Relaxed structures: Nb2CoAl3

Films of Nb2CoAl3 with (10-10) faces were cut to different thicknesses. Each has the bulk's composition, and bare surfaces. Indices refer to the conventional cell of the ordered crystal (P63/mmc). The in-plane lattice was held at the bulk's, and all atoms relaxed.

The (10-10) surface of Nb2CoAl3 (P63/mmc), 4.4 Å film, spin-polarized, relaxed in r2SCAN:
12
Lattice="5.1234 0 0 0 7.7567 0 0 0 15.955" pbc="T T F"
Al 2.562 1.939 6.504
Nb 0 0.511 6.798
Nb 0 3.367 6.798
Al 1.272 5.818 7.104
Al 3.851 5.818 7.104
Co 2.562 0 7.977
Co 2.562 3.878 7.977
Al 1.272 1.939 8.851
Al 3.851 1.939 8.851
Nb 0 4.39 9.157
Nb 0 7.245 9.157
Al 2.562 5.818 9.451

The (10-10) surface of Nb2CoAl3 (P63/mmc), 4.4 Å film, spin-polarized, relaxed in PBEsol:
12
Lattice="5.1136 0 0 0 7.6869 0 0 0 15.955" pbc="T T F"
Al 2.557 1.922 6.547
Nb 0 0.525 6.845
Nb 0 3.318 6.845
Al 1.273 5.765 7.048
Al 3.84 5.765 7.048
Co 2.557 0 7.977
Co 2.557 3.843 7.977
Al 1.273 1.922 8.907
Al 3.84 1.922 8.907
Nb 0 4.369 9.11
Nb 0 7.161 9.11
Al 2.557 5.765 9.408

The (10-10) surface of Nb2CoAl3 (P63/mmc), 8.9 Å film, relaxed in r2SCAN:
24
Lattice="5.1234 0 0 0 7.7567 0 0 0 20.3838" pbc="T T F"
Al 2.562 1.939 6.454
Nb 0 0.543 6.817
Nb 0 3.336 6.817
Al 1.248 5.818 7.137
Al 3.875 5.818 7.137
Co 2.562 3.894 7.85
Co 2.562 7.741 7.85
Al 1.303 1.939 8.783
Al 3.821 1.939 8.783
Al 2.562 5.818 9.373
Nb 0 4.385 9.458
Nb 0 7.25 9.458
Nb 2.562 0.507 10.925
Nb 2.562 3.372 10.925
Al 0 1.939 11.011
Al 1.259 5.818 11.6
Al 3.864 5.818 11.6
Co 0 0.016 12.534
Co 0 3.862 12.534
Al 1.313 1.939 13.246
Al 3.81 1.939 13.246
Nb 2.562 4.421 13.567
Nb 2.562 7.214 13.567
Al 0 5.818 13.93

The (10-10) surface of Nb2CoAl3 (P63/mmc), 8.9 Å film, relaxed in PBEsol:
24
Lattice="5.1136 0 0 0 7.6869 0 0 0 20.3838" pbc="T T F"
Al 2.557 1.922 6.445
Nb 0 0.544 6.843
Nb 0 3.3 6.843
Al 1.244 5.765 7.122
Al 3.869 5.765 7.122
Co 2.557 3.858 7.856
Co 2.557 7.673 7.856
Al 1.302 1.922 8.798
Al 3.812 1.922 8.798
Al 2.557 5.765 9.369
Nb 0 4.351 9.451
Nb 0 7.179 9.451
Nb 2.557 0.508 10.933
Nb 2.557 3.336 10.933
Al 0 1.922 11.015
Al 1.255 5.765 11.586
Al 3.858 5.765 11.586
Co 0 0.014 12.528
Co 0 3.829 12.528
Al 1.312 1.922 13.262
Al 3.801 1.922 13.262
Nb 2.557 4.387 13.541
Nb 2.557 7.143 13.541
Al 0 5.765 13.939

The (10-10) surface of Nb2CoAl3 (P63/mmc), 13.3 Å film, relaxed in r2SCAN:
36
Lattice="5.1234 0 0 0 7.7567 0 0 0 24.8127" pbc="T T F"
Al 2.562 1.939 6.437
Nb 0 0.547 6.801
Nb 0 3.331 6.801
Al 1.249 5.818 7.15
Al 3.874 5.818 7.15
Co 2.562 3.896 7.848
Co 2.562 7.739 7.848
Al 1.307 1.939 8.768
Al 3.817 1.939 8.768
Al 2.562 5.818 9.395
Nb 0 4.382 9.459
Nb 0 7.253 9.459
Nb 2.562 0.536 10.935
Nb 2.562 3.342 10.935
Al 0 1.939 10.955
Al 1.285 5.818 11.648
Al 3.839 5.818 11.648
Co 0 0 12.406
Co 0 3.878 12.406
Al 1.285 1.939 13.165
Al 3.839 1.939 13.165
Nb 2.562 4.415 13.877
Al 0 5.818 13.858
Nb 2.562 7.22 13.877
Nb 0 0.504 15.354
Al 2.562 1.939 15.418
Nb 0 3.374 15.354
Al 1.307 5.818 16.045
Al 3.817 5.818 16.045
Co 2.562 0.017 16.965
Co 2.562 3.861 16.965
Al 1.249 1.939 17.663
Al 3.874 1.939 17.663
Nb 0 4.426 18.012
Nb 0 7.209 18.012
Al 2.562 5.818 18.376

The (10-10) surface of Nb2CoAl3 (P63/mmc), 13.3 Å film, relaxed in PBEsol:
36
Lattice="5.1136 0 0 0 7.6869 0 0 0 24.8127" pbc="T T F"
Al 2.557 1.922 6.432
Nb 0 0.549 6.828
Nb 0 3.295 6.828
Al 1.245 5.765 7.142
Al 3.869 5.765 7.142
Co 2.557 3.859 7.862
Co 2.557 7.671 7.862
Al 1.305 1.922 8.784
Al 3.808 1.922 8.784
Al 2.557 5.765 9.398
Nb 0 4.348 9.46
Nb 0 7.182 9.46
Nb 2.557 0.536 10.943
Nb 2.557 3.308 10.943
Al 0 1.922 10.957
Al 1.284 5.765 11.643
Al 3.829 5.765 11.643
Co 0 0 12.406
Co 0 3.843 12.406
Al 1.284 1.922 13.169
Al 3.829 1.922 13.169
Nb 2.557 4.379 13.87
Al 0 5.765 13.855
Nb 2.557 7.151 13.87
Nb 0 0.505 15.353
Al 2.557 1.922 15.415
Nb 0 3.339 15.353
Al 1.305 5.765 16.029
Al 3.808 5.765 16.029
Co 2.557 0.015 16.951
Co 2.557 3.828 16.951
Al 1.245 1.922 17.67
Al 3.869 1.922 17.67
Nb 0 4.392 17.984
Nb 0 7.138 17.984
Al 2.557 5.765 18.38
